Relaxed structures: SrAu2ZnSn

In SrAu2ZnSn, every Zn atom was replaced by Mg, Cu or Ga. Each began in the structure of SrAu2ZnSn, and the atoms and the lattice relaxed within its symmetry.

SrAu2ZnSn (I-4m2), relaxed in LDA (Quantum ESPRESSO):
{"group": "I-4m2", "cell": {"a": 4.325, "c": 11.677}, "sites": [["Au", "4e", 0, 0, 0.385], ["Sn", "2c", 0, 0.5, 0.25], ["Sr", "2a", 0, 0, 0], ["Zn", "2d", 0, 0.5, 0.75]]}

SrAu2ZnSn (I-4m2), relaxed in vdW-DF2 (VASP) (doubtful: it relaxed to a cell whose proportions differ from the given one's by over 8%):
{"group": "I-4m2", "cell": {"a": 4.479, "c": 13.355}, "sites": [["Au", "4e", 0, 0, 0.3935], ["Sn", "2c", 0, 0.5, 0.25], ["Sr", "2a", 0, 0, 0], ["Zn", "2d", 0, 0.5, 0.75]]}

SrAu2ZnSn (I-4m2), relaxed in r2SCAN+SOC (our DFT code):
{"group": "I-4m2", "cell": {"a": 4.464, "c": 11.576}, "sites": [["Au", "4e", 0, 0, 0.3818], ["Sn", "2c", 0, 0.5, 0.25], ["Sr", "2a", 0, 0, 0], ["Zn", "2d", 0, 0.5, 0.75]]}

SrAu2ZnSn (I-4m2), relaxed in HSE06 (our DFT code):
{"group": "I-4m2", "cell": {"a": 4.497, "c": 11.664}, "sites": [["Au", "4e", 0, 0, 0.3817], ["Sn", "2c", 0, 0.5, 0.25], ["Sr", "2a", 0, 0, 0], ["Zn", "2d", 0, 0.5, 0.75]]}

SrAu2MgSn (I-4m2), relaxed in PBEsol (our DFT code):
{"group": "I-4m2", "cell": {"a": 4.42, "c": 12.106}, "sites": [["Au", "4e", 0, 0, 0.388], ["Mg", "2d", 0, 0.5, 0.75], ["Sn", "2c", 0, 0.5, 0.25], ["Sr", "2a", 0, 0, 0]]}

SrAu2MgSn (I-4m2), relaxed in vdW-DF2 (VASP):
{"group": "I-4m2", "cell": {"a": 4.53, "c": 13.159}, "sites": [["Au", "4e", 0, 0, 0.3904], ["Mg", "2d", 0, 0.5, 0.75], ["Sn", "2c", 0, 0.5, 0.25], ["Sr", "2a", 0, 0, 0]]}

SrAu2MgSn (I-4m2), relaxed in r2SCAN+SOC (our DFT code):
{"group": "I-4m2", "cell": {"a": 4.472, "c": 11.975}, "sites": [["Au", "4e", 0, 0, 0.386], ["Mg", "2d", 0, 0.5, 0.75], ["Sn", "2c", 0, 0.5, 0.25], ["Sr", "2a", 0, 0, 0]]}

SrAu2MgSn (I-4m2), relaxed in HSE06 (our DFT code):
{"group": "I-4m2", "cell": {"a": 4.529, "c": 11.925}, "sites": [["Au", "4e", 0, 0, 0.3844], ["Mg", "2d", 0, 0.5, 0.75], ["Sn", "2c", 0, 0.5, 0.25], ["Sr", "2a", 0, 0, 0]]}

SrAu2CuSn (I-4m2), relaxed in PBEsol (our DFT code):
{"group": "I-4m2", "cell": {"a": 4.223, "c": 12.256}, "sites": [["Au", "4e", 0, 0, 0.3892], ["Cu", "2d", 0, 0.5, 0.75], ["Sn", "2c", 0, 0.5, 0.25], ["Sr", "2a", 0, 0, 0]]}

SrAu2CuSn (I-4m2), relaxed in vdW-DF2 (VASP) (doubtful: it relaxed to a cell whose proportions differ from the given one's by over 8%):
{"group": "I-4m2", "cell": {"a": 4.359, "c": 13.47}, "sites": [["Au", "4e", 0, 0, 0.3936], ["Cu", "2d", 0, 0.5, 0.75], ["Sn", "2c", 0, 0.5, 0.25], ["Sr", "2a", 0, 0, 0]]}

SrAu2CuSn (I-4m2), relaxed in r2SCAN+SOC (our DFT code):
{"group": "I-4m2", "cell": {"a": 4.31, "c": 12.022}, "sites": [["Au", "4e", 0, 0, 0.3865], ["Cu", "2d", 0, 0.5, 0.75], ["Sn", "2c", 0, 0.5, 0.25], ["Sr", "2a", 0, 0, 0]]}

SrAu2CuSn (I-4m2), relaxed in HSE06 (our DFT code):
{"group": "I-4m2", "cell": {"a": 4.277, "c": 12.454}, "sites": [["Au", "4e", 0, 0, 0.3893], ["Cu", "2d", 0, 0.5, 0.75], ["Sn", "2c", 0, 0.5, 0.25], ["Sr", "2a", 0, 0, 0]]}

SrAu2GaSn (I-4m2), relaxed in PBEsol (our DFT code):
{"group": "I-4m2", "cell": {"a": 4.415, "c": 11.777}, "sites": [["Au", "4e", 0, 0, 0.3847], ["Ga", "2d", 0, 0.5, 0.75], ["Sn", "2c", 0, 0.5, 0.25], ["Sr", "2a", 0, 0, 0]]}

SrAu2GaSn (I-4m2), relaxed in LDA (Quantum ESPRESSO):
{"group": "I-4m2", "cell": {"a": 4.368, "c": 11.622}, "sites": [["Au", "4e", 0, 0, 0.3845], ["Ga", "2d", 0, 0.5, 0.75], ["Sn", "2c", 0, 0.5, 0.25], ["Sr", "2a", 0, 0, 0]]}

SrAu2GaSn (I-4m2), relaxed in vdW-DF2 (VASP) (doubtful: it relaxed to a cell whose proportions differ from the given one's by over 8%):
{"group": "I-4m2", "cell": {"a": 4.527, "c": 13.304}, "sites": [["Au", "4e", 0, 0, 0.3935], ["Ga", "2d", 0, 0.5, 0.75], ["Sn", "2c", 0, 0.5, 0.25], ["Sr", "2a", 0, 0, 0]]}

SrAu2GaSn (I-4m2), relaxed in r2SCAN+SOC (our DFT code):
{"group": "I-4m2", "cell": {"a": 4.477, "c": 11.625}, "sites": [["Au", "4e", 0, 0, 0.3819], ["Ga", "2d", 0, 0.5, 0.75], ["Sn", "2c", 0, 0.5, 0.25], ["Sr", "2a", 0, 0, 0]]}

SrAu2GaSn (I-4m2), relaxed in HSE06 (our DFT code):
{"group": "I-4m2", "cell": {"a": 4.428, "c": 12.021}, "sites": [["Au", "4e", 0, 0, 0.3849], ["Ga", "2d", 0, 0.5, 0.75], ["Sn", "2c", 0, 0.5, 0.25], ["Sr", "2a", 0, 0, 0]]}

SrAu2MgSn (I-4m2), held on the lattice of SrAu2ZnSn, relaxed in r2SCAN (our DFT code):
{"group": "I-4m2", "cell": {"a": 4.471, "c": 11.631}, "sites": [["Au", "4e", 0, 0, 0.3843], ["Mg", "2d", 0, 0.5, 0.75], ["Sn", "2c", 0, 0.5, 0.25], ["Sr", "2a", 0, 0, 0]]}

SrAu2MgSn (I-4m2), held on the lattice of SrAu2ZnSn, relaxed in PBEsol (our DFT code):
{"group": "I-4m2", "cell": {"a": 4.398, "c": 11.721}, "sites": [["Au", "4e", 0, 0, 0.3865], ["Mg", "2d", 0, 0.5, 0.75], ["Sn", "2c", 0, 0.5, 0.25], ["Sr", "2a", 0, 0, 0]]}

SrAu2MgSn (I-4m2), held on the lattice of SrAu2ZnSn, relaxed in vdW-DF2 (VASP) (doubtful: it relaxed to a cell whose proportions differ from the given one's by over 8%):
{"group": "I-4m2", "cell": {"a": 4.478, "c": 13.353}, "sites": [["Au", "4e", 0, 0, 0.3918], ["Mg", "2d", 0, 0.5, 0.75], ["Sn", "2c", 0, 0.5, 0.25], ["Sr", "2a", 0, 0, 0]]}

SrAu2MgSn (I-4m2), held on the lattice of SrAu2ZnSn, relaxed in r2SCAN+SOC (our DFT code):
{"group": "I-4m2", "cell": {"a": 4.464, "c": 11.576}, "sites": [["Au", "4e", 0, 0, 0.3843], ["Mg", "2d", 0, 0.5, 0.75], ["Sn", "2c", 0, 0.5, 0.25], ["Sr", "2a", 0, 0, 0]]}

SrAu2MgSn (I-4m2), held on the lattice of SrAu2ZnSn, relaxed in HSE06 (our DFT code):
{"group": "I-4m2", "cell": {"a": 4.497, "c": 11.664}, "sites": [["Au", "4e", 0, 0, 0.3838], ["Mg", "2d", 0, 0.5, 0.75], ["Sn", "2c", 0, 0.5, 0.25], ["Sr", "2a", 0, 0, 0]]}
